WNbSeTe3 (P3m1)

WNbSeTe3 was built from WMoSeTe3 (P3m1) by replacing Mo by Nb.

rev-vdW-DF2: plane-wave DFT (VASP), gave the structure
r2SCAN+rVV10: meta-GGA DFT (VASP), relaxed for itself

Computing times, on virtual CPUs of a shared Intel Xeon server
Method | k-points | One run
rev-vdW-DF2 (VASP) | 11×11×1 | 2.8 min on 12 CPUs
r2SCAN+rVV10 (VASP) | 11×11×1 | 5.8 min on 12 CPUs
SCAN+rVV10 (VASP) | 11×11×1 | 4 min on 8 CPUs
HSE12s (VASP) | 6×6×1 | 13 min on 16 CPUs
HSE06 (VASP) | 6×6×1 | 12 min on 16 CPUs
One run is the wall time to compute the 12-atom cell from scratch, at fixed geometry with those k-points, plus any analysis of its bands, orbitals and charges, which differs between methods.

The density of states is a broadened average over interpolated bands, and can be 20% or more from the value at the Fermi level itself.

The crystal is trigonal (P3m1). Its primitive cell in extended XYZ format, in Å:
12
Lattice="3.5211 0 0 -1.7606 3.0494 0 0 0 27.609" pbc="T T T"
Se 0 2.033 1.627
Se 0 2.033 26.01
Nb 0 0 13.775
Nb 0 2.033 20.833
Te 0 0 4.893
Te 0 0 8.55
Te 0 0 18.931
Te 0 0 22.748
Te 0 2.033 11.869
Te 0 2.033 15.679
W 0 0 0.014
W 0 2.033 6.722

Formation energy (eV/atom): rev-vdW-DF2 gives −0.322, r2SCAN+rVV10 gives −0.378
Volume per atom (Å³): rev-vdW-DF2 gives 24.70, r2SCAN+rVV10 gives 25.17
Density of states within 0.4 eV of E_F (states/eV per atom): rev-vdW-DF2 gives 0.52, r2SCAN+rVV10 gives 0.46

It has no band gap in rev-vdW-DF2, and the states at the Fermi level are mainly Nb d and Te p.